Relaxed structures: In3Ga3Se5Te

In In3Ga3Se5Te, one In atom in 9 (site 3 of 3) was replaced by Cd or Tl. All runs used one cell of 36 atoms, in which the atoms and the lattice relaxed.

In3Ga3Se5Te (P3m1), relaxed in HSE06+D3(BJ):
{"group": "P3m1", "cell": {"a": 3.903, "c": 24.234}, "sites": [["Ga", "1a", 0, 0, 0.8883], ["Ga", "1b", "1/3", "2/3", 0.5585], ["Ga", "1b", "1/3", "2/3", 0.659], ["In", "1a", 0, 0, 0.9952], ["In", "1c", "2/3", "1/3", 0.2243], ["In", "1c", "2/3", "1/3", 0.3381], ["Se", "1a", 0, 0, 0.1705], ["Se", "1a", 0, 0, 0.3922], ["Se", "1b", "1/3", "2/3", 0.0492], ["Se", "1c", "2/3", "1/3", 0.5144], ["Se", "1c", "2/3", "1/3", 0.7034], ["Te", "1b", "1/3", "2/3", 0.8339]]}

Cd substituting for In (site 3 of 3) in In3Ga3Se5Te (P3m1), 1 in 9, relaxed in r2SCAN+D3(BJ):
{"group": "P31m", "cell": {"a": 6.859, "c": 24.496}, "sites": [["Cd", "1a", 0, 0, 0.3406], ["Ga", "3c", 0, 0.3333, 0.8903], ["Ga", "3c", 0, 0.6665, 0.655], ["Ga", "3c", 0, 0.6667, 0.5554], ["In", "1a", 0, 0, 0.2284], ["In", "2b", "1/3", "2/3", 0.2262], ["In", "2b", "1/3", "2/3", 0.3398], ["In", "3c", 0, 0.3333, 0.9967], ["Se", "1a", 0, 0, 0.513], ["Se", "1a", 0, 0, 0.6985], ["Se", "2b", "1/3", "2/3", 0.5129], ["Se", "2b", "1/3", "2/3", 0.6986], ["Se", "3c", 0, 0.3325, 0.1737], ["Se", "3c", 0, 0.3384, 0.3906], ["Se", "3c", 0, 0.6666, 0.0495], ["Te", "3c", 0, 0.6667, 0.8371]]}

Cd substituting for In (site 3 of 3) in In3Ga3Se5Te (P3m1), 1 in 9, relaxed in rVV10:
{"group": "P31m", "cell": {"a": 7.025, "c": 24.34}, "sites": [["Cd", "1a", 0, 0, 0.3424], ["Ga", "3c", 0, 0.3333, 0.8883], ["Ga", "3c", 0, 0.6666, 0.6575], ["Ga", "3c", 0, 0.6667, 0.5549], ["In", "1a", 0, 0, 0.2279], ["In", "2b", "1/3", "2/3", 0.224], ["In", "2b", "1/3", "2/3", 0.3405], ["In", "3c", 0, 0.3332, 0.9975], ["Se", "1a", 0, 0, 0.5113], ["Se", "1a", 0, 0, 0.7023], ["Se", "2b", "1/3", "2/3", 0.5113], ["Se", "2b", "1/3", "2/3", 0.7023], ["Se", "3c", 0, 0.3318, 0.1706], ["Se", "3c", 0, 0.3392, 0.393], ["Se", "3c", 0, 0.6665, 0.0513], ["Te", "3c", 0, 0.6667, 0.8339]]}

Tl substituting for In (site 3 of 3) in In3Ga3Se5Te (P3m1), 1 in 9, relaxed in r2SCAN+D3(BJ):
{"group": "P31m", "cell": {"a": 6.835, "c": 24.917}, "sites": [["Ga", "3c", 0, 0.3333, 0.4405], ["Ga", "3c", 0, 0.3334, 0.3426], ["Ga", "3c", 0, 0.6666, 0.1106], ["In", "1a", 0, 0, 0.7831], ["In", "2b", "1/3", "2/3", 0.659], ["In", "2b", "1/3", "2/3", 0.7708], ["In", "3c", 0, 0.6666, 0.0061], ["Se", "1a", 0, 0, 0.2997], ["Se", "1a", 0, 0, 0.4829], ["Se", "2b", "1/3", "2/3", 0.2996], ["Se", "2b", "1/3", "2/3", 0.483], ["Se", "3c", 0, 0.3331, 0.9537], ["Se", "3c", 0, 0.6559, 0.8268], ["Se", "3c", 0, 0.6706, 0.6091], ["Te", "3c", 0, 0.3333, 0.1632], ["Tl", "1a", 0, 0, 0.6709]]}

Tl substituting for In (site 3 of 3) in In3Ga3Se5Te (P3m1), 1 in 9, relaxed in rVV10:
{"group": "P31m", "cell": {"a": 7.004, "c": 24.707}, "sites": [["Ga", "3c", 0, 0.3331, 0.442], ["Ga", "3c", 0, 0.3333, 0.3412], ["Ga", "3c", 0, 0.6666, 0.112], ["In", "1a", 0, 0, 0.7859], ["In", "2b", "1/3", "2/3", 0.6572], ["In", "2b", "1/3", "2/3", 0.7721], ["In", "3c", 0, 0.6666, 0.0045], ["Se", "1a", 0, 0, 0.2968], ["Se", "1a", 0, 0, 0.4858], ["Se", "2b", "1/3", "2/3", 0.2969], ["Se", "2b", "1/3", "2/3", 0.4857], ["Se", "3c", 0, 0.3331, 0.9509], ["Se", "3c", 0, 0.6552, 0.8297], ["Se", "3c", 0, 0.6695, 0.6062], ["Te", "3c", 0, 0.3333, 0.1658], ["Tl", "1a", 0, 0, 0.6698]]}

Tl substituting for In (site 3 of 3) in In3Ga3Se5Te (P3m1), 1 in 9, relaxed in HSE06+D3(BJ):
{"group": "P31m", "cell": {"a": 6.768, "c": 24.227}, "sites": [["Ga", "3c", 0, 0.3335, 0.8882], ["Ga", "3c", 0, 0.6665, 0.659], ["Ga", "3c", 0, 0.6667, 0.5585], ["In", "1a", 0, 0, 0.2162], ["In", "2b", "1/3", "2/3", 0.2275], ["In", "2b", "1/3", "2/3", 0.3415], ["In", "3c", 0, 0.3335, 0.9951], ["Se", "1a", 0, 0, 0.5147], ["Se", "1a", 0, 0, 0.7034], ["Se", "2b", "1/3", "2/3", 0.5146], ["Se", "2b", "1/3", "2/3", 0.7035], ["Se", "3c", 0, 0.329, 0.3931], ["Se", "3c", 0, 0.3434, 0.1704], ["Se", "3c", 0, 0.667, 0.0491], ["Te", "3c", 0, 0.6668, 0.8339], ["Tl", "1a", 0, 0, 0.3304]]}
